Relaxed structures: RhPt8

A uniaxial stress strained RhPt8 along [001]. Positive strain is tensile. The atoms and the rest of the lattice relaxed, so that the only stress is the imposed one.

RhPt8 (I4/mmm), relaxed in PBEsol:
{"group": "I4/mmm", "cell": {"a": 8.284, "c": 3.898}, "sites": [["Pt", "8h", 0.1652, 0.1652, 0.5], ["Pt", "8i", 0, 0.3317, 0], ["Rh", "2a", 0, 0, 0]]}

RhPt8 (I4/mmm), relaxed in r2SCAN+SOC:
{"group": "I4/mmm", "cell": {"a": 8.335, "c": 3.921}, "sites": [["Pt", "8h", 0.1652, 0.1652, 0.5], ["Pt", "8i", 0, 0.3316, 0], ["Rh", "2a", 0, 0, 0]]}

RhPt8 (I4/mmm), relaxed in HSE06:
{"group": "I4/mmm", "cell": {"a": 8.303, "c": 3.905}, "sites": [["Pt", "8h", 0.1651, 0.1651, 0.5], ["Pt", "8i", 0, 0.331, 0], ["Rh", "2a", 0, 0, 0]]}

RhPt8 (I4/mmm), -1.5% uniaxial strain along [001], relaxed in r2SCAN:
{"group": "I4/mmm", "cell": {"a": 8.385, "c": 3.861}, "sites": [["Pt", "8h", 0.1651, 0.1651, 0.5], ["Pt", "8i", 0, 0.3316, 0], ["Rh", "2a", 0, 0, 0]]}

RhPt8 (I4/mmm), -1.5% uniaxial strain along [001], relaxed in PBEsol:
{"group": "I4/mmm", "cell": {"a": 8.336, "c": 3.84}, "sites": [["Pt", "8h", 0.1652, 0.1652, 0.5], ["Pt", "8i", 0, 0.3317, 0], ["Rh", "2a", 0, 0, 0]]}

RhPt8 (I4/mmm), -1.5% uniaxial strain along [001], relaxed in r2SCAN+SOC:
{"group": "I4/mmm", "cell": {"a": 8.386, "c": 3.863}, "sites": [["Pt", "8h", 0.1652, 0.1652, 0.5], ["Pt", "8i", 0, 0.3316, 0], ["Rh", "2a", 0, 0, 0]]}

RhPt8 (I4/mmm), -1.5% uniaxial strain along [001], relaxed in HSE06:
{"group": "I4/mmm", "cell": {"a": 8.361, "c": 3.846}, "sites": [["Pt", "8h", 0.1651, 0.1651, 0.5], ["Pt", "8i", 0, 0.3311, 0], ["Rh", "2a", 0, 0, 0]]}

RhPt8 (I4/mmm), -0.75% uniaxial strain along [001], relaxed in r2SCAN:
{"group": "I4/mmm", "cell": {"a": 8.358, "c": 3.89}, "sites": [["Pt", "8h", 0.1651, 0.1651, 0.5], ["Pt", "8i", 0, 0.3316, 0], ["Rh", "2a", 0, 0, 0]]}

RhPt8 (I4/mmm), -0.75% uniaxial strain along [001], relaxed in PBEsol:
{"group": "I4/mmm", "cell": {"a": 8.31, "c": 3.869}, "sites": [["Pt", "8h", 0.1652, 0.1652, 0.5], ["Pt", "8i", 0, 0.3317, 0], ["Rh", "2a", 0, 0, 0]]}

RhPt8 (I4/mmm), -0.75% uniaxial strain along [001], relaxed in r2SCAN+SOC:
{"group": "I4/mmm", "cell": {"a": 8.359, "c": 3.893}, "sites": [["Pt", "8h", 0.1652, 0.1652, 0.5], ["Pt", "8i", 0, 0.3316, 0], ["Rh", "2a", 0, 0, 0]]}

RhPt8 (I4/mmm), -0.75% uniaxial strain along [001], relaxed in HSE06:
{"group": "I4/mmm", "cell": {"a": 8.332, "c": 3.876}, "sites": [["Pt", "8h", 0.1651, 0.1651, 0.5], ["Pt", "8i", 0, 0.331, 0], ["Rh", "2a", 0, 0, 0]]}

RhPt8 (I4/mmm), +0.75% uniaxial strain along [001], relaxed in r2SCAN:
{"group": "I4/mmm", "cell": {"a": 8.307, "c": 3.949}, "sites": [["Pt", "8h", 0.1652, 0.1652, 0.5], ["Pt", "8i", 0, 0.3316, 0], ["Rh", "2a", 0, 0, 0]]}

RhPt8 (I4/mmm), +0.75% uniaxial strain along [001], relaxed in PBEsol:
{"group": "I4/mmm", "cell": {"a": 8.26, "c": 3.928}, "sites": [["Pt", "8h", 0.1653, 0.1653, 0.5], ["Pt", "8i", 0, 0.3317, 0], ["Rh", "2a", 0, 0, 0]]}

RhPt8 (I4/mmm), +0.75% uniaxial strain along [001], relaxed in r2SCAN+SOC:
{"group": "I4/mmm", "cell": {"a": 8.309, "c": 3.951}, "sites": [["Pt", "8h", 0.1653, 0.1653, 0.5], ["Pt", "8i", 0, 0.3316, 0], ["Rh", "2a", 0, 0, 0]]}

RhPt8 (I4/mmm), +0.75% uniaxial strain along [001], relaxed in HSE06:
{"group": "I4/mmm", "cell": {"a": 8.276, "c": 3.934}, "sites": [["Pt", "8h", 0.1651, 0.1651, 0.5], ["Pt", "8i", 0, 0.331, 0], ["Rh", "2a", 0, 0, 0]]}

RhPt8 (I4/mmm), +1.5% uniaxial strain along [001], relaxed in r2SCAN:
{"group": "I4/mmm", "cell": {"a": 8.283, "c": 3.979}, "sites": [["Pt", "8h", 0.1652, 0.1652, 0.5], ["Pt", "8i", 0, 0.3316, 0], ["Rh", "2a", 0, 0, 0]]}

RhPt8 (I4/mmm), +1.5% uniaxial strain along [001], relaxed in PBEsol:
{"group": "I4/mmm", "cell": {"a": 8.237, "c": 3.957}, "sites": [["Pt", "8h", 0.1653, 0.1653, 0.5], ["Pt", "8i", 0, 0.3317, 0], ["Rh", "2a", 0, 0, 0]]}

RhPt8 (I4/mmm), +1.5% uniaxial strain along [001], relaxed in r2SCAN+SOC:
{"group": "I4/mmm", "cell": {"a": 8.285, "c": 3.981}, "sites": [["Pt", "8h", 0.1653, 0.1653, 0.5], ["Pt", "8i", 0, 0.3317, 0], ["Rh", "2a", 0, 0, 0]]}

RhPt8 (I4/mmm), +1.5% uniaxial strain along [001], relaxed in HSE06:
{"group": "I4/mmm", "cell": {"a": 8.249, "c": 3.963}, "sites": [["Pt", "8h", 0.1651, 0.1651, 0.5], ["Pt", "8i", 0, 0.3311, 0], ["Rh", "2a", 0, 0, 0]]}

RhPt8 (I4/mmm), +1.5% uniaxial strain along [001], other dimensions held, relaxed in r2SCAN:
{"group": "I4/mmm", "cell": {"a": 8.332, "c": 3.979}, "sites": [["Pt", "8h", 0.1652, 0.1652, 0.5], ["Pt", "8i", 0, 0.3315, 0], ["Rh", "2a", 0, 0, 0]]}

RhPt8 (I4/mmm), +1.5% uniaxial strain along [001], other dimensions held, relaxed in PBEsol:
{"group": "I4/mmm", "cell": {"a": 8.284, "c": 3.957}, "sites": [["Pt", "8h", 0.1653, 0.1653, 0.5], ["Pt", "8i", 0, 0.3317, 0], ["Rh", "2a", 0, 0, 0]]}

RhPt8 (I4/mmm), +1.5% uniaxial strain along [001], other dimensions held, relaxed in r2SCAN+SOC:
{"group": "I4/mmm", "cell": {"a": 8.334, "c": 3.981}, "sites": [["Pt", "8h", 0.1653, 0.1653, 0.5], ["Pt", "8i", 0, 0.3316, 0], ["Rh", "2a", 0, 0, 0]]}

RhPt8 (I4/mmm), +1.5% uniaxial strain along [001], other dimensions held, relaxed in HSE06:
{"group": "I4/mmm", "cell": {"a": 8.303, "c": 3.963}, "sites": [["Pt", "8h", 0.1651, 0.1651, 0.5], ["Pt", "8i", 0, 0.331, 0], ["Rh", "2a", 0, 0, 0]]}
